Relaxed structures: Ti3N

In Ti3N, every Ti atom was replaced by Zr, Mo or W. Each began in the structure of Ti3N, and the atoms and the lattice relaxed within its symmetry.

Ti3N (P6322), relaxed in rev-vdW-DF2 (VASP):
{"group": "P6_322", "cell": {"a": 5.119, "c": 4.822}, "sites": [["N", "2d", "1/3", "2/3", 0.75], ["Ti", "6g", 0, 0.3451, 0.5]]}

Ti3N (P6322), relaxed in BEEF-vdW (VASP):
{"group": "P6_322", "cell": {"a": 5.15, "c": 4.846}, "sites": [["N", "2d", "1/3", "2/3", 0.75], ["Ti", "6g", 0, 0.3453, 0.5]]}

Ti3N (P6322), relaxed in r2SCAN+SOC (our DFT code):
{"group": "P6_322", "cell": {"a": 5.138, "c": 4.822}, "sites": [["N", "2d", "1/3", "2/3", 0.75], ["Ti", "6g", 0, 0.3466, 0.5]]}

Ti3N (P6322), relaxed in HSE06 (our DFT code):
{"group": "P6_322", "cell": {"a": 5.111, "c": 4.796}, "sites": [["N", "2d", "1/3", "2/3", 0.75], ["Ti", "6g", 0, 0.3467, 0.5]]}

Zr3N (P6322), relaxed in rev-vdW-DF2 (VASP):
{"group": "P6_322", "cell": {"a": 5.635, "c": 5.25}, "sites": [["N", "2d", "1/3", "2/3", 0.75], ["Zr", "6g", 0, 0.348, 0.5]]}

Zr3N (P6322), relaxed in BEEF-vdW (VASP):
{"group": "P6_322", "cell": {"a": 5.668, "c": 5.281}, "sites": [["N", "2d", "1/3", "2/3", 0.75], ["Zr", "6g", 0, 0.3479, 0.5]]}

Zr3N (P6322), relaxed in r2SCAN+SOC (our DFT code):
{"group": "P6_322", "cell": {"a": 5.667, "c": 5.267}, "sites": [["N", "2d", "1/3", "2/3", 0.75], ["Zr", "6g", 0, 0.3493, 0.5]]}

Zr3N (P6322), relaxed in HSE06 (our DFT code):
{"group": "P6_322", "cell": {"a": 5.644, "c": 5.26}, "sites": [["N", "2d", "1/3", "2/3", 0.75], ["Zr", "6g", 0, 0.3496, 0.5]]}

Mo3N (P6322), relaxed in r2SCAN (our DFT code):
{"group": "P6_322", "cell": {"a": 5.053, "c": 4.749}, "sites": [["Mo", "6g", 0, 0.3251, 0.5], ["N", "2d", "1/3", "2/3", 0.75]]}

Mo3N (P6322), relaxed in PBEsol (our DFT code):
{"group": "P6_322", "cell": {"a": 5.026, "c": 4.719}, "sites": [["Mo", "6g", 0, 0.3264, 0.5], ["N", "2d", "1/3", "2/3", 0.75]]}

Mo3N (P6322), relaxed in rev-vdW-DF2 (VASP):
{"group": "P6_322", "cell": {"a": 5.052, "c": 4.744}, "sites": [["Mo", "6g", 0, 0.3255, 0.5], ["N", "2d", "1/3", "2/3", 0.75]]}

Mo3N (P6322), relaxed in BEEF-vdW (VASP):
{"group": "P6_322", "cell": {"a": 5.083, "c": 4.776}, "sites": [["Mo", "6g", 0, 0.3258, 0.5], ["N", "2d", "1/3", "2/3", 0.75]]}

Mo3N (P6322), relaxed in r2SCAN+SOC (our DFT code):
{"group": "P6_322", "cell": {"a": 5.055, "c": 4.746}, "sites": [["Mo", "6g", 0, 0.325, 0.5], ["N", "2d", "1/3", "2/3", 0.75]]}

Mo3N (P6322), relaxed in HSE06 (our DFT code):
{"group": "P6_322", "cell": {"a": 5.021, "c": 4.712}, "sites": [["Mo", "6g", 0, 0.3251, 0.5], ["N", "2d", "1/3", "2/3", 0.75]]}

W3N (P6322), relaxed in r2SCAN (our DFT code):
{"group": "P6_322", "cell": {"a": 5.079, "c": 4.733}, "sites": [["N", "2d", "1/3", "2/3", 0.75], ["W", "6g", 0, 0.3206, 0.5]]}

W3N (P6322), relaxed in rev-vdW-DF2 (VASP):
{"group": "P6_322", "cell": {"a": 5.084, "c": 4.734}, "sites": [["N", "2d", "1/3", "2/3", 0.75], ["W", "6g", 0, 0.32, 0.5]]}

W3N (P6322), relaxed in BEEF-vdW (VASP):
{"group": "P6_322", "cell": {"a": 5.114, "c": 4.764}, "sites": [["N", "2d", "1/3", "2/3", 0.75], ["W", "6g", 0, 0.3206, 0.5]]}

W3N (P6322), relaxed in r2SCAN+SOC (our DFT code):
{"group": "P6_322", "cell": {"a": 5.078, "c": 4.731}, "sites": [["N", "2d", "1/3", "2/3", 0.75], ["W", "6g", 0, 0.3208, 0.5]]}

W3N (P6322), relaxed in HSE06 (our DFT code):
{"group": "P6_322", "cell": {"a": 5.054, "c": 4.728}, "sites": [["N", "2d", "1/3", "2/3", 0.75], ["W", "6g", 0, 0.3206, 0.5]]}

W3N (P6322), held on the lattice of Ti3N, relaxed in r2SCAN (our DFT code):
{"group": "P6_322", "cell": {"a": 5.136, "c": 4.825}, "sites": [["N", "2d", "1/3", "2/3", 0.75], ["W", "6g", 0, 0.3211, 0.5]]}

W3N (P6322), held on the lattice of Ti3N, relaxed in PBEsol (our DFT code):
{"group": "P6_322", "cell": {"a": 5.092, "c": 4.795}, "sites": [["N", "2d", "1/3", "2/3", 0.75], ["W", "6g", 0, 0.323, 0.5]]}

W3N (P6322), held on the lattice of Ti3N, relaxed in rev-vdW-DF2 (VASP):
{"group": "P6_322", "cell": {"a": 5.119, "c": 4.822}, "sites": [["N", "2d", "1/3", "2/3", 0.75], ["W", "6g", 0, 0.3206, 0.5]]}

W3N (P6322), held on the lattice of Ti3N, relaxed in BEEF-vdW (VASP):
{"group": "P6_322", "cell": {"a": 5.15, "c": 4.846}, "sites": [["N", "2d", "1/3", "2/3", 0.75], ["W", "6g", 0, 0.321, 0.5]]}

W3N (P6322), held on the lattice of Ti3N, relaxed in r2SCAN+SOC (our DFT code):
{"group": "P6_322", "cell": {"a": 5.138, "c": 4.822}, "sites": [["N", "2d", "1/3", "2/3", 0.75], ["W", "6g", 0, 0.3213, 0.5]]}

W3N (P6322), held on the lattice of Ti3N, relaxed in HSE06 (our DFT code):
{"group": "P6_322", "cell": {"a": 5.111, "c": 4.797}, "sites": [["N", "2d", "1/3", "2/3", 0.75], ["W", "6g", 0, 0.3209, 0.5]]}
